Computed properties of MgZnSe2 (Pmma)

This crystal was derived from MgHgSe2 (P21/m) by replacing Hg by Zn.

Method
Structure relaxed by r2SCAN in our DFT code. Also run on that structure: G0W0@r2SCAN (VASP). Relaxed separately: PBEsol (our DFT code).

Computing times, on virtual CPUs of a shared AMD EPYC server
Method | k-points | One run
r2SCAN (our DFT code) | 6×4×4 | 46 s on 1 CPU
PBEsol (our DFT code) | 6×4×4 | 20 s on 1 CPU
MS2 (VASP) | 6×4×4 | not given
HLE17 (VASP) | 6×4×4 | not given
HSE06 (our DFT code) | 4×2×2 | 46 s on 1 CPU
DD-r2SCANH (VASP) | 4×2×2 | not given
G0W0@r2SCAN (VASP) | 4×2×2 | not given
evGW0@r2SCAN (VASP) | 3×2×2 | not given
One run is the wall time to compute the 8-atom cell from scratch, at fixed geometry with those k-points, plus any analysis of its bands, orbitals and charges, which differs between methods. One run of DD-r2SCANH (VASP) leaves out the run for its permittivity.

The G0W0@r2SCAN gap is rough, as its basis and k-mesh aren't fully converged. For the thermal conductivity, force constants were fitted to randomly displaced supercells, with k-meshes of their own, for the phonons' Boltzmann equation with three-phonon, four-phonon and isotope scattering. The crystal is perfect, ordered and at its 0 K volume, and conduction and scattering by electrons are left out. With r2SCAN or PBEsol, half of about 90 measured crystals came within a fifth and nine in ten within a factor of 2, not counting the softest and most anharmonic, for which no value is given. Heat that tunnels between modes is added, by Wigner's formula. A random alloy can conduct several times less than an ordered one, and tens of times less if its masses differ widely. A learned potential lacks long-range dipole forces, and is typically 10 to 25% from DFT.

Structure
Orthorhombic, Pmma (No. 51), with a = 6.843 Å, b = 3.904 Å, c = 6.766 Å
Mg 2a (0, 0, 0)
Se 2f (1/4, 1/2, 0.142), 2e (1/4, 0, 0.686)
Zn 2f (1/4, 1/2, 0.488)

Stability
At 0 K, r2SCAN finds no imaginary vibration at the zone centre.

Properties
Property | r2SCAN | G0W0@r2SCAN | PBEsol
Band gap (eV) | 2.18 | 3.04 | 1.53
Formation energy (eV/atom) | −1.055 | n/a | −0.864
Volume per atom (Å³) | 22.59 | n/a | 22.23
Mean lattice thermal conductivity at 300 K (W/(m K)) | 3.55 | n/a | 3.32

In r2SCAN the gap is direct; the valence edge is mainly Se p; the conduction edge is mainly Zn s and Se s. The self-consistent evGW0@r2SCAN in the program VASP gives a band gap of 3.15 eV.